Monoclinic Mn2FeTa2O8 from first principles

The starting structure is that of MnZn2Ta2O8 (C2/c), with Mn replaced by Fe, and Zn replaced by Mn.

VASP relaxed the atoms and the lattice in PBE+U, with PBE PAW potentials (O, Mn_pv, Fe_pv, Ta_pv), a 520 eV cutoff, Gaussian smearing of 0.05 eV, U = 3.9 eV on Mn d, U = 5.3 eV on Fe d and 4×4×4 k-points along the computed cell's own vectors. r2SCAN was run once at that geometry, with no U, from the same starting spins. The spins are collinear and spin–orbit coupling is left out, so no moment has an orbital part. An atom's moment is the part within a sphere round it, so the atoms' moments needn't add up to the cell's. In a test, such moments on V to Ni lay typically 0.2 to 0.4 μB from measured ordered moments. In a test, a search of spin orders like the one below ended with antiparallel spins for three in four known antiferromagnets, and with parallel ones for seven in eight ferromagnets.

Computing times, on virtual CPUs of a shared Intel Xeon server
Method | k-points | Work | Runs | Total CPU time
PBE+U (VASP) | 4×4×4 | 1 cell of 26 atoms, relaxed | 9 | 41 h
r2SCAN (VASP) | 4×4×4 | 1 cell of 26 atoms, fixed geometry | 1 | 8.9 h
A total includes any relaxation, mostly from another method's geometry, and further runs for band edges, spin states, other properties or references, whose cells and meshes can differ.

The PBE+U formation energy is against the pure elements, each relaxed by the same method but with no U on Mn or Fe. It includes the fitted corrections of Wang et al. (2021) that the Materials Project uses: −0.687 eV for each O, −1.668 eV for each Mn and −2.256 eV for each Fe. In a test on known compounds, such values lay typically 0.05 eV per atom from measured enthalpies, and over 0.18 in one case of ten. It doesn't show whether the crystal is stable against other compounds.

The crystal is monoclinic (C2/c). Its 26-atom cell in JSON:
{"lattice_angstrom": [[9.6863, -3.0693, -0.0222], [9.6863, 3.0693, -0.0222], [-0.0269, 0.0, 5.3073]], "species": ["O", "O", "O", "O", "O", "O", "O", "O", "O", "O", "O", "O", "O", "O", "O", "O", "Mn", "Mn", "Mn", "Mn", "Fe", "Fe", "Ta", "Ta", "Ta", "Ta"], "fractional": [[0.9581, 0.1812, 0.0825], [0.8188, 0.0419, 0.4175], [0.0419, 0.8188, 0.9175], [0.1812, 0.9581, 0.5825], [0.6911, 0.426, 0.6003], [0.574, 0.3089, 0.8997], [0.3089, 0.574, 0.3997], [0.426, 0.6911, 0.1003], [0.0855, 0.2758, 0.4616], [0.7242, 0.9145, 0.0384], [0.5376, 0.8396, 0.3725], [0.1604, 0.4624, 0.1275], [0.4624, 0.1604, 0.6275], [0.8396, 0.5376, 0.8725], [0.2758, 0.0855, 0.9616], [0.9145, 0.7242, 0.5384], [0.127, 0.4296, 0.7507], [0.5704, 0.873, 0.7493], [0.873, 0.5704, 0.2493], [0.4296, 0.127, 0.2507], [0.3576, 0.6424, 0.75], [0.6424, 0.3576, 0.25], [0.9569, 0.2706, 0.7492], [0.7294, 0.0431, 0.7508], [0.0431, 0.7294, 0.2508], [0.2706, 0.9569, 0.2492]]}

Spin moments in μB, in the same order of atoms:
PBE+U: 0.01 0.01 −0.01 −0.01 0.00 0.00 0.00 0.00 −0.01 −0.01 −0.01 −0.01 0.01 0.01 0.01 0.01 4.58 4.58 −4.58 −4.58 −3.76 3.76 −0.01 −0.01 0.01 0.01
r2SCAN: 0.02 0.02 −0.02 −0.02 0.00 0.00 0.00 0.00 −0.02 −0.02 −0.02 −0.02 0.02 0.02 0.02 0.02 4.49 4.49 −4.49 −4.49 −3.66 3.66 0.00 0.00 0.00 0.00

Net spin moment of the 26-atom cell: PBE+U gives 0.00 μB, r2SCAN gives 0.00 μB
Formation energy: PBE+U gives −2.686 eV/atom
Volume: PBE+U gives 12.14 Å³ per atom

In PBE+U the state given has antiparallel spins that cancel, and a gap at the computed k-points. Its spins started with sizes of 5 μB on Mn and 5 μB on Fe. The crystal was first relaxed from a start with parallel spins, and two other patterns of signs were then tried at that geometry. The lower lay 29 meV per atom of Fe or Mn below the first state, so it was relaxed in its turn and is the one given. The first had parallel spins, with a net moment of 28.00 μB for this cell. An order that wasn't tried may lie lower. The relaxation kept the symmetry of the atoms and their starting spins. Any distortions of under 0.02 Å were then averaged out.